Relaxed structures: W2MoReS8

In W2MoReS8, one W atom in 4 was replaced by Sb, Ta or Bi. All runs used one cell of 24 atoms, in which the atoms and the lattice relaxed.

Sb substituting for W in W2MoReS8 (Imm2), 1 in 4, relaxed in r2SCAN+rVV10:
24
Lattice="6.5741 0.0006 0 -3.2871 0.001 -5.6255 1.6443 12.121 -2.8154" pbc="T T T"
W -1.663 6.065 -6.551
W 1.663 6.065 -6.551
S 1.645 10.599 -6.557
S 4.931 10.6 -6.556
Mo -1.644 0.002 -4.657
Mo 1.644 0 -4.657
S 1.743 4.491 -4.732
S 4.832 4.492 -4.732
S 1.739 7.63 -4.727
S 4.835 7.629 -4.727
Re 4.932 12.12 -4.722
Sb 0.001 6.056 -3.763
W 3.287 6.062 -3.759
S 3.288 10.652 -3.786
S 6.575 10.654 -3.786
S 0 1.519 -3.741
S 3.287 1.522 -3.741
Re 0 0 -1.908
S 3.288 4.558 -1.857
S 3.287 7.569 -1.859
S 6.574 4.495 -1.77
S 6.574 7.629 -1.774
S 1.643 1.469 -0.969
S 4.931 1.471 -0.969

Sb substituting for W in W2MoReS8 (Imm2), 1 in 4, relaxed in rVV10:
24
Lattice="6.6776 0 0.0001 -3.3389 0.0007 -5.7208 1.6692 12.1232 -2.8619" pbc="T T T"
S 3.338 7.658 -7.506
W -1.698 6.064 -6.656
W 1.697 6.064 -6.656
S 1.669 10.585 -6.67
S 5.008 10.585 -6.668
S 1.784 4.463 -4.82
S 4.893 4.464 -4.82
S 1.781 7.656 -4.815
S 4.895 7.656 -4.815
Re 5.01 12.121 -4.804
Mo -1.669 0.004 -4.735
Mo 1.67 0.001 -4.734
S 0 1.541 -3.807
S 3.339 1.541 -3.806
Sb 0 6.057 -3.822
W 3.338 6.06 -3.83
S 3.338 10.636 -3.847
S 6.678 10.636 -3.846
Re -0.001 0.002 -1.944
S 3.338 4.542 -1.888
S 3.338 7.583 -1.89
S 6.677 4.466 -1.781
S 1.669 1.489 -0.986
S 5.009 1.491 -0.983

Ta substituting for W in W2MoReS8 (Imm2), 1 in 4, relaxed in r2SCAN+rVV10:
24
Lattice="6.4325 0.0002 0 -3.2162 0.001 -5.5294 1.6086 12.1075 -2.7672" pbc="T T T"
W -1.61 6.055 -6.447
W 1.611 6.055 -6.447
S 1.609 10.56 -6.446
S 4.824 10.56 -6.446
Mo -1.608 0.003 -4.57
Mo 1.608 0.002 -4.569
S 1.63 4.492 -4.615
S 4.803 4.492 -4.615
S 1.63 7.613 -4.612
S 4.803 7.613 -4.612
S 0 1.55 -3.678
S 3.216 1.551 -3.678
Ta 0 6.053 -3.684
W 3.217 6.053 -3.684
S 3.216 10.613 -3.712
S 6.433 10.617 -3.716
Re 0.004 0.001 -1.884
Re 3.212 0 -1.884
S 3.217 4.516 -1.836
S 6.433 4.493 -1.815
S 3.217 7.592 -1.837
S 6.433 7.615 -1.816
S 1.608 1.497 -0.945
S 4.824 1.494 -0.948

Ta substituting for W in W2MoReS8 (Imm2), 1 in 4, relaxed in rVV10:
24
Lattice="6.5129 0.0003 0 -3.2564 0.0008 -5.6078 1.6288 12.1592 -2.8061" pbc="T T T"
W -1.63 6.081 -6.539
W 1.631 6.081 -6.539
S 1.629 10.586 -6.539
S 4.885 10.586 -6.539
S 1.649 4.495 -4.682
S 4.865 4.496 -4.682
S 1.649 7.661 -4.679
S 4.864 7.661 -4.679
Mo -1.628 0.003 -4.628
Mo 1.628 0.002 -4.628
S 3.257 10.642 -3.76
S 6.514 10.645 -3.763
S 0 1.575 -3.732
S 3.256 1.576 -3.732
Ta 0 6.078 -3.737
W 3.257 6.078 -3.737
Re 0.003 0.001 -1.915
Re 3.253 0 -1.915
S 3.257 4.519 -1.863
S 3.257 7.641 -1.865
S 6.513 4.497 -1.842
S 6.513 7.663 -1.844
S 1.628 1.52 -0.954
S 4.885 1.517 -0.956

Bi substituting for W in W2MoReS8 (Imm2), 1 in 4, relaxed in r2SCAN+rVV10:
24
Lattice="6.6326 0 0.0002 -3.3165 0.0025 -5.6641 1.6578 12.1055 -2.8373" pbc="T T T"
S 3.316 7.657 -7.39
W -1.705 6.057 -6.585
W 1.704 6.056 -6.585
S 1.658 10.598 -6.605
S 4.975 10.597 -6.605
S 1.818 4.451 -4.798
S 4.814 4.451 -4.798
S 1.815 7.652 -4.792
S 4.816 7.652 -4.792
Re 4.973 12.104 -4.753
Mo -1.659 0.006 -4.694
Mo 1.659 0.003 -4.693
S 0 1.513 -3.766
S 3.316 1.513 -3.764
Bi 0 6.048 -3.792
W 3.316 6.052 -3.804
S 3.315 10.645 -3.816
S 6.633 10.646 -3.817
Re 0.001 0.002 -1.918
S 3.316 4.569 -1.864
S 3.316 7.539 -1.865
S 6.632 4.451 -1.722
S 1.659 1.463 -0.979
S 4.974 1.462 -0.979

Bi substituting for W in W2MoReS8 (Imm2), 1 in 4, relaxed in rVV10:
24
Lattice="6.7293 0.0001 0 -3.3647 0.0013 -5.7554 1.6822 12.1135 -2.8807" pbc="T T T"
S 3.364 7.685 -7.498
W -1.732 6.057 -6.688
W 1.731 6.057 -6.688
S 1.681 10.589 -6.711
S 5.049 10.588 -6.711
S 1.85 4.426 -4.879
S 4.879 4.426 -4.878
S 1.848 7.68 -4.873
S 4.881 7.68 -4.873
Mo -1.682 0.009 -4.768
Mo 1.683 0.004 -4.767
Re 5.049 12.112 -4.83
W 3.364 6.053 -3.871
S 3.363 10.636 -3.873
S 6.731 10.634 -3.872
S 0 1.536 -3.829
S 3.365 1.533 -3.825
Bi 0 6.05 -3.849
Re -0.002 0.004 -1.951
S 3.364 4.552 -1.895
S 3.364 7.559 -1.898
S 6.729 4.426 -1.738
S 1.684 1.485 -0.995
S 5.046 1.484 -0.992
